TaTiMo10 (I4/mmm)

TaTiMo10 was built from TiMo5 (P4/mmm; itself made from Mo by substitution) by replacing 50% of the Ti by Ta in an ordered pattern.

The geometry is from PBE (Quantum ESPRESSO, 60 Ry cutoff) under symmetry constraints. Values from the machine-learned potential MACE-MPA-0 follow a separate relaxation.

Computing times, on virtual CPUs of a shared server
Method | k-points | One run
PBE (Quantum ESPRESSO) | 7×7×7 | 4.8 min on 8 CPUs
TPSS (VASP) | 7×7×7 | not given
MACE-MPA-0 | n/a | under 1 s on 1 CPU
One run is the wall time to compute the 12-atom cell from scratch, at fixed geometry with those k-points, plus any analysis of its bands, orbitals and charges, which differs between methods.

The density of states is a broadened average over interpolated bands, and can be 20% or more from the value at the Fermi level itself.

{"space_group": "I4/mmm (No. 139)", "abc_angstrom": [4.485, 4.485, 19.076], "angles": [90, 90, 90], "sites": [["Ta", "2a", 0, 0, 0], ["Ti", "2b", 0, 0, 0.5], ["Mo", "8g", 0, 0.5, 0.0857], ["Mo", "4e", 0, 0, 0.1673], ["Mo", "4e", 0, 0, 0.3337], ["Mo", "4d", 0, 0.5, 0.25]]}

Property | Method and value
Formation energy (eV/atom) | PBE gives −0.093, MACE-MPA-0 gives −0.091
Volume per atom (Å³) | PBE gives 15.99, MACE-MPA-0 gives 15.92
Bulk modulus (GPa) | MACE-MPA-0 gives 285
Density of states within 0.4 eV of E_F (states/eV per atom) | PBE gives 0.58

It has no band gap in PBE, and the states at the Fermi level are mainly Mo d.

At 0 K, MACE-MPA-0 finds no imaginary vibration in a supercell of 48 atoms. Its PBE energy of mixing from TiMo5 and TaMo5 in the P4/mmm structure is −5 meV/atom.